Relaxed structures: IrCoNiSi6

Films of IrCoNiSi6 with (11-20) faces were cut to different thicknesses. Each has the bulk's composition, and bare surfaces. The in-plane lattice was held at the bulk's, and all atoms relaxed.

The (11-20) surface of IrCoNiSi6 (P3m1), 3.9 Å film, relaxed in PBEsol (Quantum ESPRESSO):
18
Lattice="9.4884 0 0 0 6.6718 0 0 0 14.9276" pbc="T T F"
Ni 0.075 3.274 6.427
Co 3.083 1.179 6.461
Si 3.811 5.572 6.546
Ir 6.326 5.558 6.512
Si 0.776 1.004 6.607
Si 5.333 1.091 6.597
Si 7.259 3.344 6.577
Si 2.46 3.429 6.584
Si 8.832 5.571 6.556
Si 2.46 0.093 8.343
Si 0.776 4.34 8.321
Si 5.333 4.427 8.33
Si 7.259 0.008 8.35
Si 3.811 2.236 8.381
Ir 6.326 2.222 8.415
Si 8.832 2.235 8.372
Co 3.083 4.515 8.466
Ni 0.075 6.61 8.5

The (11-20) surface of IrCoNiSi6 (P3m1), 5.8 Å film, relaxed in PBEsol (Quantum ESPRESSO):
27
Lattice="9.4884 0 0 0 6.6718 0 0 0 16.8553" pbc="T T F"
Si 8.844 5.51 6.449
Si 0.731 0.934 6.49
Si 7.323 3.38 6.523
Si 2.488 3.476 6.514
Si 3.821 5.64 6.52
Ir 6.322 5.565 6.533
Si 5.261 1.087 6.552
Co 3.035 1.236 6.564
Ni 0.123 3.216 6.554
Si 2.379 0.075 8.428
Si 8.845 2.097 8.428
Ir 6.361 2.227 8.428
Si 3.801 2.324 8.428
Si 0.828 4.395 8.428
Co 3.103 4.547 8.428
Si 5.37 4.504 8.428
Ni 0.038 6.548 8.428
Si 7.238 6.603 8.428
Si 5.261 1.087 10.303
Co 3.035 1.236 10.291
Ni 0.123 3.216 10.302
Si 7.323 3.38 10.332
Si 2.488 3.476 10.342
Si 3.821 5.64 10.336
Ir 6.322 5.565 10.322
Si 0.731 0.934 10.365
Si 8.844 5.51 10.406

The (11-20) surface of IrCoNiSi6 (P3m1), 7.7 Å film, relaxed in PBEsol (Quantum ESPRESSO):
36
Lattice="9.4884 0 0 0 6.6718 0 0 0 18.7829" pbc="T T F"
Si 7.497 3.338 6.206
Ni 0.251 3.187 6.448
Si 0.726 0.862 6.545
Co 3.048 1.173 6.543
Si 5.311 0.947 6.555
Si 2.541 3.493 6.553
Si 8.838 5.485 6.587
Si 3.803 5.606 6.59
Ir 6.29 5.424 6.718
Ir 6.333 2.438 8.192
Si 8.797 2.16 8.276
Si 2.344 0.056 8.407
Si 3.786 2.345 8.364
Si 0.821 4.399 8.368
Si 7.151 0.067 8.476
Co 3.082 4.554 8.57
Ni 9.459 6.589 8.588
Si 5.317 4.587 8.659
Si 5.317 1.251 10.124
Co 3.082 1.218 10.213
Ni 9.459 3.253 10.195
Si 7.151 3.403 10.307
Si 0.821 1.064 10.415
Si 2.344 3.392 10.376
Si 3.786 5.681 10.419
Si 8.797 5.496 10.507
Ir 6.333 5.774 10.591
Ir 6.29 2.088 12.065
Si 2.541 0.157 12.23
Si 8.838 2.149 12.196
Si 3.803 2.27 12.193
Si 0.726 4.198 12.238
Si 5.311 4.283 12.228
Co 3.048 4.509 12.24
Ni 0.251 6.522 12.335
Si 7.497 0.002 12.577
